Relaxed structures: SbBN2

In SbBN2, every Sb atom was replaced by Al, Sc or As. Each began in the structure of SbBN2, and the atoms and the lattice relaxed within its symmetry.

SbBN2 (R3m), relaxed in rev-vdW-DF2 (Quantum ESPRESSO):
{"group": "R3m", "cell": {"a": 2.905, "c": 17.771}, "sites": [["B", "3a", 0, 0, 0.4942], ["N", "3a", 0, 0, 0.4075], ["N", "3a", 0, 0, 0.8494], ["Sb", "3a", 0, 0, 0.9989]]}

AlBN2 (R3m), relaxed in rev-vdW-DF2 (Quantum ESPRESSO):
{"group": "R3m", "cell": {"a": 2.865, "c": 14.058}, "sites": [["Al", "3a", 0, 0, 0.0009], ["B", "3a", 0, 0, 0.4953], ["N", "3a", 0, 0, 0.387], ["N", "3a", 0, 0, 0.8667]]}

ScBN2 (R3m), unstable to distortion according to a learned potential, relaxed in rev-vdW-DF2 (Quantum ESPRESSO):
{"group": "R3m", "cell": {"a": 2.995, "c": 15.394}, "sites": [["B", "3a", 0, 0, 0.494], ["N", "3a", 0, 0, 0.3956], ["N", "3a", 0, 0, 0.8616], ["Sc", "3a", 0, 0, 0.9988]]}

AlBN2 (R3m), held on the lattice of SbBN2, relaxed in rev-vdW-DF2 (Quantum ESPRESSO):
{"group": "R3m", "cell": {"a": 2.905, "c": 17.775}, "sites": [["Al", "3a", 0, 0, 0.0122], ["B", "3a", 0, 0, 0.5126], ["N", "3a", 0, 0, 0.3696], ["N", "3a", 0, 0, 0.8556]]}
